Relaxed structures from a DFT study of interstitial N in GaSb (F-43m)

They can include metastable forms and reference structures, such as a clean host or a free molecule. Learned potentials proposed many of the starting structures, and made any amorphous part.

A periodic cell (Ga27NSb27, charge -3), relaxed in r2SCAN+rVV10:
55
Lattice="9.157 0 -9.157 0 9.157 -9.157 9.157 9.157 0" pbc="T T T"
Sb 13.736 13.741 -16.953
Sb 10.683 10.692 -16.786
Sb 16.777 16.781 -16.778
Ga 14.888 12.604 -14.886
Ga 12.586 14.926 -14.894
Sb 10.672 7.646 -13.716
Sb 13.728 10.553 -13.733
Sb 7.671 10.665 -13.701
Sb 10.519 13.749 -13.738
Sb 16.958 13.738 -13.74
N 13.736 13.759 -13.735
Sb 13.741 16.998 -13.736
Ga 12.581 12.613 -12.576
Ga 14.894 14.918 -12.58
Ga 6.12 12.205 -12.194
Ga 9.147 9.118 -12.054
Sb 7.466 7.47 -10.851
Sb 10.786 10.759 -10.786
Sb 10.665 4.611 -10.665
Sb 13.716 7.646 -10.672
Sb 16.785 10.692 -10.688
Sb 10.695 16.784 -10.697
Sb 4.614 10.665 -10.643
Sb 7.672 13.705 -10.642
Sb 13.739 13.744 -10.512
Ga 9.155 6.283 -9.162
Ga 6.264 9.12 -9.167
Ga 12.056 9.116 -9.151
Ga 9.155 12.016 -9.156
Ga 9.157 18.3 -9.159
Ga 6.122 3.039 -9.098
Ga 3.037 6.116 -9.091
Sb 7.65 4.615 -7.65
Sb 13.7 10.658 -7.675
Sb 10.642 13.705 -7.677
Sb 4.598 7.653 -7.642
Sb 10.839 7.475 -7.476
Sb 7.531 10.756 -7.521
Ga 9.166 9.114 -6.253
Ga 6.126 0.093 -6.123
Ga 9.103 3.043 -6.119
Ga 0.067 6.112 -6.124
Ga 6.094 6.092 -6.095
Ga 3.04 9.117 -6.114
Ga 12.194 12.201 -6.124
Sb 4.576 4.546 -4.582
Sb 7.636 7.651 -4.595
Sb 10.645 10.659 -4.614
Ga 3.063 6.089 -3.062
Ga 3.039 0.091 -3.036
Ga 0.061 3.038 -3.039
Ga 9.091 6.115 -3.035
Ga 6.109 9.12 -3.041
Ga 3.037 3.04 -0.054
Ga 6.122 6.11 -0.064

A periodic cell (Ga27NSb27, charge -1), relaxed in r2SCAN+rVV10:
55
Lattice="9.157 0 -9.157 0 9.157 -9.157 9.157 9.157 0" pbc="T T T"
Ga 15.18 15.129 -18.103
Sb 16.887 16.843 -17.061
Sb 13.501 13.534 -16.792
Sb 10.254 10.291 -16.195
Ga 15.417 18.273 -15.395
Ga 9.102 6.228 -15.317
Ga 15.191 12.213 -15.238
Ga 12.176 15.224 -15.248
Ga 12.213 9.131 -14.944
Sb 13.822 16.773 -13.88
Sb 7.694 10.668 -13.769
Sb 16.739 13.808 -13.806
Sb 10.688 7.505 -13.577
Sb 13.808 10.682 -13.576
Sb 10.69 13.788 -13.609
Ga 6.165 12.144 -12.257
Ga 18.239 12.286 -12.267
Ga 9.162 9.137 -12.162
Ga 15.241 15.283 -12.212
Ga 12.234 6.033 -12.088
Ga 15.316 9.104 -12.071
Ga 12.222 12.212 -12.123
Sb 4.589 10.672 -10.81
Sb 10.768 16.725 -10.834
Sb 10.583 4.596 -10.654
Sb 7.564 7.672 -10.651
Sb 13.762 7.569 -10.578
Sb 10.68 10.675 -10.633
Sb 16.798 10.769 -10.649
Sb 7.547 13.71 -10.63
Sb 13.743 13.778 -10.621
Ga 6.099 3.087 -9.084
Ga 3.033 6.143 -9.108
Ga 9.108 6.169 -9.129
Ga 6.024 9.219 -9.141
Ga 12.234 9.158 -9.118
Ga 9.15 12.228 -9.136
N 2.103 10.438 -8.886
Sb 7.585 4.669 -7.58
Sb 10.67 7.653 -7.596
Sb 4.465 7.756 -7.578
Sb 7.593 10.71 -7.615
Sb 13.743 10.697 -7.577
Sb 10.658 13.769 -7.6
Ga 3.037 3.086 -6.076
Ga 6.003 6.191 -6.092
Ga 9.129 9.186 -6.085
Ga 9.165 3.232 -6.032
Sb 7.613 7.639 -4.552
Sb 10.662 10.708 -4.563
Sb 4.591 4.576 -4.536
Ga 12.29 9.107 -3.199
Ga 9.065 6.084 -2.987
Ga 0.535 0.391 -0.418
Ga 2.912 2.901 -0.19

A periodic cell (Ga27NSb27, charge -2, atomic moments summing to 0.6 μB), relaxed in r2SCAN+rVV10:
55
Lattice="9.157 0 -9.157 0 9.157 -9.157 9.157 9.157 0" pbc="T T T"
Sb 13.737 13.733 -16.959
Sb 10.681 10.689 -16.787
Sb 16.778 16.782 -16.778
Ga 14.894 12.607 -14.888
Ga 12.587 14.914 -14.889
Sb 10.676 7.642 -13.718
Sb 13.732 10.525 -13.733
Sb 7.66 10.667 -13.71
Sb 10.515 13.738 -13.736
N 13.739 13.741 -13.733
Sb 16.965 13.732 -13.738
Sb 13.739 16.981 -13.736
Ga 12.58 12.612 -12.572
Ga 14.894 14.909 -12.579
Ga 6.112 12.204 -12.202
Ga 9.135 9.12 -12.082
Sb 7.469 7.455 -10.847
Sb 10.747 10.736 -10.756
Sb 10.669 4.608 -10.666
Sb 13.718 7.644 -10.674
Sb 4.605 10.666 -10.654
Sb 16.787 10.69 -10.686
Sb 7.649 13.727 -10.665
Sb 10.693 16.783 -10.696
Sb 13.736 13.735 -10.504
Ga 9.154 6.278 -9.161
Ga 6.24 9.123 -9.179
Ga 9.156 12.127 -9.159
Ga 9.157 18.303 -9.158
Ga 6.127 3.038 -9.097
Ga 3.039 6.125 -9.1
Ga 12.076 9.123 -9.141
Sb 13.708 10.661 -7.665
Sb 10.664 13.726 -7.653
Sb 7.648 4.609 -7.646
Sb 4.596 7.647 -7.64
Sb 7.566 10.735 -7.561
Sb 10.832 7.465 -7.481
Ga 9.176 9.121 -6.231
Ga 6.123 0.083 -6.122
Ga 9.103 3.041 -6.122
Ga 0.059 6.123 -6.119
Ga 6.096 6.096 -6.098
Ga 3.035 9.12 -6.121
Ga 12.202 12.201 -6.116
Sb 4.577 4.554 -4.582
Sb 7.636 7.644 -4.596
Sb 10.654 10.664 -4.606
Ga 3.062 6.095 -3.059
Ga 3.037 0.082 -3.037
Ga 0.062 3.039 -3.033
Ga 9.101 6.125 -3.04
Ga 6.12 9.119 -3.034
Ga 3.033 3.038 -0.053
Ga 6.117 6.123 -0.054

A periodic cell (Ga27NSb27, charge -1), relaxed in r2SCAN+rVV10:
55
Lattice="9.157 0 -9.157 0 9.157 -9.157 9.157 9.157 0" pbc="T T T"
Sb 13.756 13.682 -16.893
Sb 16.649 16.795 -16.759
N 9.509 10.418 -16.365
Sb 11.415 11.19 -16.352
Ga 18.291 15.314 -15.312
Sb 10.511 13.455 -13.985
Sb 10.71 7.755 -13.901
Sb 16.766 13.773 -13.794
Sb 13.498 16.664 -13.757
Sb 7.379 10.593 -13.676
Sb 13.919 10.622 -13.639
Ga 12.177 12.163 -12.359
Ga 9.156 9.186 -12.306
Ga 18.301 12.263 -12.261
Ga 15.195 15.269 -12.274
Ga 9.35 15.212 -12.195
Sb 10.719 4.654 -10.809
Sb 7.653 7.606 -10.792
Sb 4.619 10.634 -10.771
Sb 13.605 13.761 -10.794
Sb 13.755 7.638 -10.704
Sb 10.666 10.69 -10.742
Sb 7.665 13.776 -10.71
Sb 16.853 10.787 -10.621
Sb 10.574 16.978 -10.47
Ga 15.151 12.271 -9.256
Ga 9.176 6.108 -9.239
Ga 3.029 6.169 -9.191
Ga 6.174 9.14 -9.225
Ga 12.186 9.156 -9.206
Ga 9.156 12.214 -9.185
Ga 9.025 0.278 -8.764
Sb 7.576 4.608 -7.753
Sb 4.731 7.548 -7.694
Sb 10.678 7.609 -7.67
Sb 7.657 10.666 -7.658
Sb 13.694 10.699 -7.672
Sb 10.672 13.771 -7.664
Ga 8.66 2.724 -6.333
Ga 12.103 5.907 -6.205
Ga 6.211 6.108 -6.084
Ga 3.365 9.109 -6.139
Ga 9.172 9.137 -6.113
Ga 15.038 9.055 -6.07
Ga 6.113 12.185 -6.136
Ga 12.2 12.241 -6.135
Sb 4.585 4.621 -4.622
Sb 10.677 10.709 -4.6
Sb 7.732 7.604 -4.516
Ga 3.047 6.228 -3.183
Ga 6.064 3.115 -3.027
Ga 12.11 9.132 -3.014
Ga 6.27 9.135 -2.939
Ga 3.085 3.045 -0.247
Ga 6.12 6.091 -0.027

A periodic cell (Ga64NSb64, charge -1), relaxed in r2SCAN+rVV10:
129
Lattice="-12.2093 0 12.2093 0 12.2093 12.2093 -12.2093 12.2093 0" pbc="T T T"
Ga -3.045 3.068 0.045
Ga -9.166 9.181 0.036
Ga -6.088 3.05 3.05
Ga -9.153 6.116 3.038
Ga -12.236 9.268 2.99
Ga -15.118 12.188 2.967
Ga -3.051 6.115 3.068
Ga -12.208 15.401 3.219
Ga -9.089 12.174 3.317
Sb -4.564 4.571 4.592
Sb -7.63 7.634 4.583
Sb -13.749 13.756 4.626
Sb -10.665 10.588 4.696
Ga -6.098 6.105 6.096
Ga -3.056 9.157 6.115
Ga -12.208 12.195 6.122
Ga -15.27 15.245 6.141
Ga -9.143 9.087 6.184
Ga -6.061 12.193 6.189
Ga -9.14 15.269 6.158
Ga -12.213 18.347 6.184
Sb -7.625 4.577 7.619
Sb -4.579 7.625 7.644
Sb -13.748 10.674 7.642
Sb -16.785 13.706 7.611
Sb -10.704 7.59 7.652
Sb -7.622 10.658 7.672
Sb -10.683 13.728 7.652
Sb -13.75 16.786 7.662
Ga -6.073 3.035 9.108
Ga -9.155 6.097 9.149
Ga -12.216 9.145 9.163
Ga -6.085 9.144 9.198
Ga -18.311 9.156 9.154
Ga -15.274 12.195 9.172
Ga -9.152 12.203 9.176
Ga -3.035 12.172 9.2
Ga -12.208 15.258 9.173
Ga -6.083 15.263 9.189
Ga -15.272 18.313 9.189
Ga -9.142 18.324 9.197
Ga -12.238 21.344 9.171
Sb -10.723 4.617 10.633
Sb -19.798 13.719 10.579
Sb -13.748 7.633 10.691
Sb -7.632 7.601 10.695
Sb -4.543 10.639 10.731
Sb -16.809 10.685 10.704
Sb -10.682 10.669 10.693
Sb -13.74 13.728 10.694
Sb -7.616 13.728 10.701
Sb -16.813 16.767 10.685
Sb -10.678 16.787 10.7
Sb -13.768 19.845 10.713
Ga -11.836 0.328 11.82
Ga -9.342 2.852 11.996
Ga -18.299 6.119 12.215
Ga -12.212 6.113 12.212
Ga -9.151 9.139 12.214
Ga -15.279 9.155 12.218
Ga -18.348 12.234 12.207
Ga -12.213 12.194 12.216
Ga -6.074 12.198 12.212
Ga -15.273 15.255 12.213
Ga -9.146 15.255 12.218
Ga -18.437 18.171 12.237
Ga -12.21 18.323 12.209
Ga -15.247 21.341 12.342
N -22.619 13.61 12.475
Sb -13.577 23.031 13.511
Sb -10.678 7.623 13.747
Sb -13.743 10.674 13.747
Sb -7.616 10.672 13.732
Sb -16.8 13.734 13.74
Sb -10.683 13.725 13.736
Sb -20.035 16.583 13.68
Sb -13.744 16.792 13.734
Sb -7.615 16.794 13.733
Sb -16.873 19.745 13.709
Sb -10.701 19.86 13.749
Sb -13.713 4.594 13.769
Sb -16.802 7.654 13.768
Sb -19.895 10.762 13.771
Sb -4.553 13.72 13.756
Sb -23.318 13.318 14.39
Ga -18.354 15.259 15.245
Ga -21.355 18.271 15.243
Ga -12.207 9.149 15.272
Ga -18.355 9.202 15.256
Ga -15.274 12.206 15.268
Ga -9.145 12.197 15.253
Ga -12.215 15.26 15.251
Ga -15.281 18.314 15.262
Ga -18.299 21.342 15.253
Sb -13.737 19.892 16.723
Sb -16.707 22.891 16.697
Sb -13.726 7.63 16.815
Sb -16.797 10.687 16.807
Sb -10.677 10.681 16.788
Sb -13.738 13.733 16.785
Sb -7.623 13.734 16.777
Sb -16.811 16.778 16.771
Sb -10.676 16.789 16.767
Sb -19.836 19.816 16.765
Sb -19.755 13.758 16.904
Sb -22.857 16.875 16.899
Ga -6.042 12.184 18.225
Ga -12.218 18.352 18.24
Ga -12.204 12.211 18.315
Ga -15.291 15.245 18.298
Ga -9.161 15.255 18.307
Ga -18.314 18.307 18.316
Ga -21.369 21.329 18.294
Ga -15.262 21.361 18.298
Sb -19.779 22.86 19.744
Sb -13.73 10.682 19.844
Sb -10.683 13.739 19.844
Sb -13.757 16.828 19.752
Sb -16.787 19.841 19.835
Sb -16.753 13.725 19.898
Sb -19.82 16.802 19.883
Sb -22.885 19.854 19.884
Ga -12.248 15.327 21.296
Ga -15.251 18.314 21.35
Ga -21.287 24.375 21.267
Sb -13.769 13.821 22.838
Sb -22.811 22.838 22.773
Sb -16.761 16.802 22.91
Sb -19.833 19.87 22.925

A periodic cell (Ga64NSb64, charge -1), relaxed in r2SCAN+rVV10:
129
Lattice="-12.2093 0 12.2093 0 12.2093 12.2093 -12.2093 12.2093 0" pbc="T T T"
Ga -3.031 3.065 0.032
Ga -9.155 9.182 0.028
Sb -11.11 13.264 2.25
Ga -6.083 3.055 3.039
Ga -9.149 6.115 3.042
Ga -12.189 9.284 2.985
Ga -15.122 12.214 2.986
Ga -3.039 6.103 3.066
Ga -12.21 15.38 3.235
Ga -9.03 12.196 3.322
Sb -4.571 4.574 4.588
Sb -7.634 7.638 4.584
Sb -10.642 10.611 4.692
Sb -13.771 13.778 4.658
Ga -6.103 6.108 6.096
Ga -15.245 9.164 6.083
Ga -3.066 9.152 6.113
Ga -12.207 12.212 6.117
Ga -9.15 9.089 6.194
Ga -6.054 12.194 6.204
Ga -15.297 15.263 6.163
Ga -9.142 15.284 6.167
Ga -12.22 18.341 6.179
Sb -7.628 4.574 7.617
Sb -4.584 7.621 7.644
Sb -13.736 10.68 7.64
Sb -16.802 13.705 7.632
Sb -10.703 7.581 7.662
Sb -7.623 10.654 7.677
Sb -10.68 13.732 7.654
Sb -13.754 16.787 7.671
Ga -6.093 3.042 9.126
Ga -0.031 9.124 9.146
Ga -9.158 6.079 9.165
Ga -6.095 9.135 9.203
Ga -12.211 9.152 9.166
Ga -15.268 12.2 9.17
Ga -9.149 12.207 9.177
Ga -3.048 12.181 9.183
Ga -12.208 15.259 9.177
Ga -6.083 15.272 9.194
Ga -15.278 18.316 9.196
Ga -9.144 18.335 9.197
Sb -10.729 4.581 10.64
Sb -19.81 13.706 10.602
Sb -13.744 7.629 10.69
Sb -7.638 7.589 10.704
Sb -4.555 10.646 10.719
Sb -16.802 10.679 10.694
Sb -10.679 10.673 10.696
Sb -13.739 13.727 10.696
Sb -7.619 13.735 10.699
Sb -16.816 16.767 10.692
Sb -10.681 16.792 10.698
Sb -13.766 19.852 10.711
Ga -11.886 0.276 11.79
Ga -9.409 2.774 12.03
Ga -18.295 6.124 12.214
Ga -12.21 6.104 12.208
Ga -15.278 9.148 12.215
Ga -9.153 9.141 12.218
Ga -18.333 12.222 12.203
Ga -12.214 12.196 12.219
Ga -6.083 12.204 12.211
Ga -15.272 15.256 12.216
Ga -9.151 15.263 12.219
Ga -12.214 18.327 12.21
Ga -18.445 18.167 12.255
Ga -15.227 21.395 12.322
N -22.722 13.566 12.523
Sb -13.532 23.08 13.539
Sb -10.681 7.616 13.745
Sb -13.748 10.669 13.745
Sb -7.614 10.669 13.733
Sb -16.801 13.73 13.743
Sb -10.681 13.726 13.737
Sb -4.548 13.722 13.742
Sb -20.061 16.556 13.682
Sb -13.742 16.792 13.734
Sb -7.614 16.796 13.73
Sb -16.845 19.763 13.694
Sb -10.688 19.855 13.74
Sb -13.699 4.576 13.77
Sb -16.793 7.641 13.77
Sb -19.88 10.753 13.768
Ga -18.358 15.261 15.244
Ga -21.355 18.267 15.24
Ga -18.282 21.343 15.246
Ga -12.214 9.144 15.269
Ga -18.347 9.194 15.257
Ga -15.274 12.203 15.271
Ga -9.144 12.2 15.254
Ga -12.213 15.262 15.252
Ga -15.275 18.33 15.255
Sb -13.716 19.912 16.702
Sb -16.704 22.896 16.7
Sb -13.732 7.625 16.814
Sb -16.8 10.684 16.806
Sb -10.683 10.679 16.781
Sb -13.737 13.731 16.783
Sb -7.617 13.737 16.768
Sb -16.812 16.788 16.757
Sb -10.673 16.786 16.768
Sb -19.828 19.814 16.752
Sb -19.732 13.769 16.933
Sb -22.861 16.872 16.896
Ga -6.045 12.191 18.229
Ga -12.215 18.362 18.233
Ga -9.159 9.122 18.278
Ga -12.206 12.21 18.313
Ga -15.295 15.252 18.286
Ga -9.154 15.254 18.303
Ga -18.313 18.313 18.313
Sb -13.764 16.839 19.738
Sb -19.784 22.861 19.735
Sb -13.737 10.679 19.836
Sb -10.678 13.733 19.835
Sb -16.777 19.847 19.823
Sb -16.754 13.737 19.894
Sb -19.817 16.81 19.889
Sb -22.88 19.848 19.867
Ga -12.249 15.334 21.266
Ga -15.253 18.319 21.347
Ga -18.309 21.373 21.346
Ga -21.289 24.376 21.27
Sb -13.769 13.822 22.799
Sb -22.81 22.815 22.756
Sb -16.756 16.804 22.913
Sb -19.824 19.873 22.917

A periodic cell (Ga27NSb27, charge -1), relaxed in r2SCAN+rVV10:
55
Lattice="9.157 0 -9.157 0 9.157 -9.157 9.157 9.157 0" pbc="T T T"
Ga 15.301 15.273 -18.281
Sb 10.681 10.674 -16.801
Sb 13.841 13.662 -16.766
Sb 16.887 16.799 -16.822
Ga 6.299 9.195 -15.262
Ga 12.439 14.763 -14.878
Sb 16.711 13.75 -13.819
Sb 10.674 7.617 -13.732
Sb 13.737 10.627 -13.719
Sb 7.662 10.732 -13.692
Sb 10.577 13.486 -13.65
N 13.315 15.566 -13.373
Ga 14.901 15.094 -12.454
Ga 9.034 3.167 -12.179
Ga 12.196 6.093 -12.183
Ga 9.088 9.089 -12.194
Ga 6.133 12.272 -12.165
Ga 9.222 15.239 -12.197
Ga 12.146 12.021 -12.11
Sb 7.378 7.544 -10.899
Sb 10.842 16.796 -10.793
Sb 10.607 4.649 -10.654
Sb 16.79 10.671 -10.662
Sb 13.694 13.596 -10.669
Sb 13.741 7.607 -10.647
Sb 10.664 10.482 -10.571
Sb 4.6 10.83 -10.57
Sb 7.698 13.751 -10.626
Ga 9.267 18.268 -9.255
Ga 9.1 6.292 -9.158
Ga 6.086 9.111 -9.213
Ga 12.231 15.209 -9.186
Ga 12.154 3.154 -9.108
Ga 9.172 12.121 -9.132
Ga 15.253 12.184 -9.134
Ga 12.24 9.035 -8.986
Sb 7.618 4.607 -7.674
Sb 4.572 7.601 -7.643
Sb 7.702 10.516 -7.636
Sb 13.785 10.681 -7.596
Sb 10.697 13.704 -7.645
Sb 10.859 7.419 -7.397
Ga 9.087 3.018 -6.172
Ga 6.104 6.081 -6.096
Ga 3.049 9.132 -6.114
Ga 9.274 9.057 -6.051
Ga 6.175 12.047 -6.139
Ga 12.203 12.187 -6.08
Ga 9.184 15.229 -6.12
Sb 13.284 8.297 -5.072
Sb 4.567 4.577 -4.561
Sb 7.651 7.588 -4.556
Sb 10.556 10.816 -4.527
Ga 3.082 0.305 -3.009
Ga 6.124 9.118 -3.028

A periodic cell (Ga27NSb27, charge -1), relaxed in r2SCAN+rVV10:
55
Lattice="9.157 0 -9.157 0 9.157 -9.157 9.157 9.157 0" pbc="T T T"
Sb 10.786 10.655 -16.92
Sb 16.808 16.722 -16.832
Sb 13.716 13.713 -16.742
Ga 12.191 9.138 -15.256
Ga 15.306 18.271 -15.308
Ga 15.279 12.222 -15.229
Sb 7.827 10.658 -13.952
Sb 10.672 13.716 -13.755
Sb 13.747 16.728 -13.821
Sb 10.733 7.583 -13.697
Sb 13.743 10.659 -13.737
Sb 16.818 13.73 -13.702
Ga 6.33 12.087 -12.392
Ga 12.219 18.162 -12.267
Ga 9.179 3.049 -12.152
Ga 9.176 9.148 -12.247
Ga 12.216 12.194 -12.224
Ga 9.113 15.195 -12.203
Ga 15.26 15.26 -12.218
Ga 12.183 6 -12.109
Sb 4.778 10.525 -11.032
Sb 13.719 7.589 -10.659
Sb 7.497 7.782 -10.717
Sb 10.692 10.668 -10.69
Sb 16.776 10.652 -10.687
Sb 7.603 13.65 -10.686
Sb 13.736 13.727 -10.689
Sb 10.672 16.714 -10.706
Sb 10.462 4.735 -10.603
Ga 12.111 3.278 -9.2
Ga 8.953 6.279 -9.176
Ga 15.264 12.193 -9.158
Ga 6.075 15.183 -9.152
Ga 9.169 18.274 -9.184
Ga 12.195 9.132 -9.139
Ga 6.011 9.259 -9.093
Ga 9.176 12.19 -9.141
Ga 12.212 15.237 -9.14
Sb 7.594 4.608 -7.635
Sb 4.572 7.61 -7.602
Sb 10.636 7.63 -7.621
Sb 7.649 10.684 -7.587
Sb 13.741 10.66 -7.627
Sb 10.708 13.7 -7.597
Ga 9.293 3.064 -6.299
Ga 3.078 3.013 -6.058
Ga 0.025 6.096 -6.084
Ga 12.189 6.085 -6.126
Ga 6.027 6.024 -6.038
Ga 9.17 9.153 -6.038
Sb 7.605 7.589 -4.575
Sb 4.571 4.482 -4.454
Sb 10.71 10.661 -4.511
Ga 6.084 9.111 -3.038
N 3.759 3.054 -1.69

A periodic cell (Ga27NSb27, charge -1), relaxed in HSE06:
55
Lattice="9.157 0 -9.157 0 9.157 -9.157 9.157 9.157 0" pbc="T T T"
Ga 15.191 15.139 -18.118
Sb 16.871 16.843 -17.058
Sb 13.533 13.55 -16.795
Sb 10.267 10.3 -16.2
Ga 15.399 18.239 -15.388
Ga 12.185 15.221 -15.253
Ga 18.233 15.374 -15.332
Ga 15.197 12.199 -15.238
Ga 12.214 9.117 -14.964
Sb 7.667 10.659 -13.777
Sb 16.742 13.795 -13.8
Sb 13.805 16.771 -13.849
Sb 10.66 7.513 -13.607
Sb 13.796 10.681 -13.579
Sb 10.69 13.799 -13.609
Ga 6.162 12.159 -12.261
Ga 18.244 12.278 -12.263
Ga 9.153 9.144 -12.177
Ga 15.245 15.275 -12.208
Ga 12.225 6.058 -12.114
Ga 15.305 9.107 -12.072
Ga 12.212 12.212 -12.122
Sb 4.6 10.682 -10.804
Sb 10.767 16.739 -10.791
Sb 10.6 4.604 -10.674
Sb 7.576 7.664 -10.655
Sb 13.759 7.568 -10.578
Sb 10.669 10.673 -10.633
Sb 16.796 10.76 -10.648
Sb 7.555 13.72 -10.639
Sb 13.746 13.77 -10.625
Ga 6.035 9.209 -9.151
Ga 6.107 3.084 -9.082
Ga 3.041 6.131 -9.101
Ga 9.117 6.154 -9.136
Ga 12.226 9.152 -9.121
Ga 9.138 12.226 -9.135
N 2.072 10.502 -8.871
Sb 7.596 4.662 -7.577
Sb 10.67 7.643 -7.598
Sb 4.486 7.742 -7.579
Sb 7.595 10.697 -7.613
Sb 13.752 10.681 -7.585
Sb 10.653 13.762 -7.598
Ga 3.046 3.073 -6.092
Ga 6.02 6.185 -6.088
Ga 9.135 9.179 -6.083
Ga 9.153 3.22 -6.009
Sb 10.668 10.707 -4.564
Sb 4.584 4.581 -4.546
Sb 7.615 7.645 -4.546
Ga 12.28 9.112 -3.169
Ga 9.08 6.104 -2.979
Ga 0.542 0.424 -0.395
Ga 2.926 2.918 -0.181

A periodic cell (Ga27NSb27, net moment 1 μB), relaxed in HSE06:
55
Lattice="9.157 0 -9.157 0 9.157 -9.157 9.157 9.157 0" pbc="T T T"
Ga 15.293 15.261 -18.202
Sb 13.594 13.596 -16.893
Sb 17.005 16.965 -16.907
Sb 10.35 10.372 -16.078
Ga 9.156 6.184 -15.276
Ga 6.22 9.154 -15.324
Ga 15.191 12.224 -15.288
Ga 12.216 15.199 -15.312
Ga 12.279 9.013 -14.948
Sb 13.795 16.755 -13.866
Sb 16.735 13.792 -13.817
Sb 7.613 10.681 -13.66
Sb 10.71 13.764 -13.677
Sb 13.79 10.702 -13.628
Sb 10.684 7.507 -13.549
Ga 18.257 12.283 -12.285
Ga 6.108 12.208 -12.172
Ga 15.249 15.278 -12.225
Ga 12.26 6.035 -12.081
Ga 9.161 9.147 -12.142
Ga 15.307 9.132 -12.132
Ga 12.203 12.199 -12.146
Sb 4.568 10.649 -10.768
Sb 10.761 16.735 -10.815
Sb 10.596 4.592 -10.675
Sb 7.572 7.653 -10.657
Sb 16.775 10.784 -10.695
Sb 13.731 13.771 -10.664
Sb 13.769 7.624 -10.606
Sb 10.68 10.682 -10.624
Sb 7.618 13.747 -10.644
Ga 6.074 3.077 -9.121
Ga 3.031 6.121 -9.13
Ga 9.125 6.152 -9.14
Ga 6.051 9.201 -9.141
Ga 12.223 9.156 -9.114
Ga 9.148 12.222 -9.124
N 1.889 10.475 -8.812
Sb 7.57 4.652 -7.622
Sb 10.675 7.637 -7.606
Sb 4.505 7.695 -7.601
Sb 7.603 10.697 -7.615
Sb 13.746 10.691 -7.59
Sb 10.674 13.757 -7.602
Ga 3.048 3.068 -6.08
Ga 6.036 6.165 -6.09
Ga 9.143 9.175 -6.096
Ga 8.996 3.229 -5.946
Sb 7.624 7.641 -4.569
Sb 10.669 10.699 -4.573
Sb 4.586 4.581 -4.547
Ga 12.275 9.103 -3.187
Ga 9.12 6.092 -3.043
Ga 0.402 0.325 -0.368
Ga 2.845 2.846 -0.188

A periodic cell (Ga27NSb27, charge -3), relaxed in HSE06:
55
Lattice="9.157 0 -9.157 0 9.157 -9.157 9.157 9.157 0" pbc="T T T"
Sb 13.737 13.745 -16.954
Sb 10.686 10.692 -16.783
Sb 16.779 16.782 -16.779
Ga 14.881 12.617 -14.877
Ga 12.587 14.922 -14.888
Sb 10.667 7.654 -13.707
Sb 13.733 10.552 -13.734
Sb 7.676 10.657 -13.692
Sb 10.518 13.75 -13.734
Sb 16.96 13.743 -13.739
N 13.737 13.767 -13.733
Sb 13.739 16.998 -13.735
Ga 12.591 12.62 -12.585
Ga 14.891 14.917 -12.581
Ga 6.118 12.199 -12.196
Ga 9.15 9.119 -12.031
Sb 7.467 7.465 -10.848
Sb 10.796 10.772 -10.799
Sb 10.66 4.617 -10.659
Sb 13.707 7.654 -10.665
Sb 16.783 10.691 -10.689
Sb 10.694 16.783 -10.694
Sb 4.623 10.656 -10.638
Sb 7.674 13.69 -10.64
Sb 13.736 13.745 -10.51
Ga 9.153 6.294 -9.161
Ga 6.286 9.12 -9.164
Ga 12.03 9.12 -9.155
Ga 9.156 11.992 -9.158
Ga 9.157 18.304 -9.158
Ga 6.118 3.038 -9.096
Ga 3.033 6.112 -9.085
Sb 7.655 4.617 -7.654
Sb 13.691 10.651 -7.679
Sb 10.639 13.688 -7.678
Sb 4.607 7.656 -7.649
Sb 10.835 7.473 -7.479
Sb 7.518 10.771 -7.516
Ga 9.16 9.118 -6.282
Ga 6.125 0.093 -6.123
Ga 9.103 3.043 -6.114
Ga 0.075 6.111 -6.126
Ga 6.099 6.095 -6.101
Ga 3.044 9.112 -6.112
Ga 12.195 12.195 -6.121
Sb 4.577 4.552 -4.582
Sb 7.646 7.655 -4.607
Sb 10.638 10.651 -4.625
Ga 3.059 6.093 -3.057
Ga 3.037 0.092 -3.035
Ga 0.062 3.038 -3.042
Ga 9.085 6.113 -3.032
Ga 6.112 9.111 -3.044
Ga 3.041 3.04 -0.056
Ga 6.125 6.111 -0.07

A periodic cell (Ga27NSb27, charge -2, net moment 1 μB), relaxed in HSE06:
55
Lattice="9.157 0 -9.157 0 9.157 -9.157 9.157 9.157 0" pbc="T T T"
Sb 13.737 13.737 -16.961
Sb 10.682 10.692 -16.787
Sb 16.777 16.787 -16.777
Ga 14.894 12.606 -14.886
Ga 12.589 14.902 -14.885
Sb 10.666 7.653 -13.702
Sb 13.733 10.511 -13.734
Sb 7.667 10.661 -13.704
Sb 10.512 13.74 -13.735
N 13.74 13.731 -13.732
Sb 16.968 13.736 -13.736
Sb 13.737 16.975 -13.736
Ga 12.583 12.61 -12.575
Ga 14.892 14.9 -12.581
Ga 6.108 12.194 -12.206
Ga 9.125 9.114 -12.068
Sb 7.467 7.447 -10.849
Sb 10.654 4.624 -10.651
Sb 13.7 7.655 -10.663
Sb 10.736 10.734 -10.745
Sb 16.788 10.694 -10.685
Sb 7.642 13.725 -10.672
Sb 10.694 16.788 -10.696
Sb 4.612 10.66 -10.647
Sb 13.737 13.739 -10.502
Ga 9.154 6.302 -9.161
Ga 6.253 9.116 -9.19
Ga 9.156 12.148 -9.159
Ga 9.157 18.303 -9.158
Ga 6.127 3.039 -9.092
Ga 3.041 6.128 -9.097
Ga 12.06 9.119 -9.13
Sb 7.663 4.625 -7.662
Sb 4.613 7.657 -7.65
Sb 13.7 10.657 -7.671
Sb 7.575 10.733 -7.575
Sb 10.671 13.724 -7.646
Sb 10.835 7.455 -7.477
Ga 9.185 9.117 -6.248
Ga 6.119 0.081 -6.12
Ga 9.099 3.042 -6.124
Ga 0.062 6.125 -6.117
Ga 6.105 6.095 -6.107
Ga 3.031 9.105 -6.126
Ga 12.205 12.192 -6.111
Sb 4.577 4.565 -4.581
Sb 7.647 7.655 -4.613
Sb 10.647 10.657 -4.613
Ga 3.053 6.094 -3.05
Ga 3.04 0.08 -3.04
Ga 0.067 3.039 -3.032
Ga 9.098 6.127 -3.042
Ga 6.126 9.104 -3.03
Ga 3.032 3.04 -0.058
Ga 6.116 6.126 -0.058
